Relaxed structures: CuGaSe2

The amount of As in strained CuGaSe2 was varied, by putting it in place of one Se atom in cells of 32 and 8 atoms. In each cell the atoms and the lattice normal to the strained plane relaxed.

CuGaSe2 (I-42d), under +1.2% of biaxial strain in the (001) plane, relaxed in PBEsol (GPAW):
{"group": "I-42d", "cell": {"a": 5.657, "c": 10.953}, "sites": [["Cu", "4a", 0, 0, 0], ["Ga", "4b", 0, 0, 0.5], ["Se", "8d", 0.242, 0.75, 0.125]]}

CuGaSe2 (I-42d), under +1.2% of biaxial strain in the (001) plane, relaxed in PBEsol+U (VASP):
{"group": "I-42d", "cell": {"a": 5.657, "c": 10.871}, "sites": [["Cu", "4a", 0, 0, 0], ["Ga", "4b", 0, 0, 0.5], ["Se", "8d", 0.2456, 0.75, 0.125]]}

As substituting for Se in CuGaSe2 (I-42d), under +1.2% of biaxial strain in the (001) plane, 6.25% As, relaxed in PBEsol (GPAW):
32
Lattice="5.6569 -5.6569 0.013 -5.6569 -5.6569 -0.013 -0.0259 -5.6569 -10.9668" pbc="T T T"
Cu -0.038 -11.316 -10.958
Cu -0.017 -5.679 -10.95
Se 1.363 -12.71 -9.6
Se -1.376 -9.869 -9.593
Se 4.277 -9.886 -9.596
Se 1.361 -7.084 -9.57
Cu -0.022 -14.113 -8.241
Ga -2.829 -11.295 -8.243
Ga 2.805 -11.301 -8.224
Cu -0.013 -8.487 -8.196
Se -1.43 -12.76 -6.858
Se -4.271 -9.842 -6.889
Se -1.43 -7.095 -6.858
Se 1.41 -9.842 -6.826
Ga -0.032 -11.295 -5.472
Cu -2.847 -8.487 -5.519
Cu 2.818 -8.456 -5.461
Ga -0.009 -5.644 -5.478
Se -1.485 -9.869 -4.122
Se -4.222 -7.084 -4.145
Se 1.433 -7.054 -4.102
Se -1.481 -4.229 -4.107
Cu -2.844 -5.679 -2.765
Ga 0.062 -8.561 -2.69
Cu 2.835 -5.659 -2.744
Ga -0.019 -2.817 -2.72
As 1.411 -10.065 -1.368
Se -1.403 -7.019 -1.392
Se 1.411 -4.283 -1.368
Se 4.225 -7.019 -1.343
Ga 2.76 -8.561 -0.045
Ga -2.816 -8.473 -0.029

As substituting for Se in CuGaSe2 (I-42d), under +1.2% of biaxial strain in the (001) plane, 25% As, relaxed in PBEsol (GPAW):
8
Lattice="-5.6569 0 -0.0559 0 5.6569 0 -2.8841 -2.8284 -5.4993" pbc="T T T"
Cu -2.897 -2.821 -5.488
Se -4.237 -1.364 -4.156
Se -7.16 1.465 -4.163
Cu -2.843 0.007 -2.775
Ga -5.62 2.796 -2.733
As -4.257 1.288 -1.41
Se -1.428 4.319 -1.382
Ga -2.893 2.796 -0.087

As substituting for Se in CuGaSe2 (I-42d), under +1.2% of biaxial strain in the (001) plane, 25% As, relaxed in PBEsol+U (VASP):
8
Lattice="-5.6574 0 -0.1001 0 5.6569 0 -2.9274 -2.8284 -5.4602" pbc="T T T"
Cu -2.938 2.812 -5.452
Se -4.279 -1.351 -4.158
Se -7.183 1.477 -4.158
Cu -2.868 -0.016 -2.764
Ga -5.637 2.797 -2.75
As -4.268 1.315 -1.428
Se -1.439 4.31 -1.378
Ga -2.898 2.797 -0.105
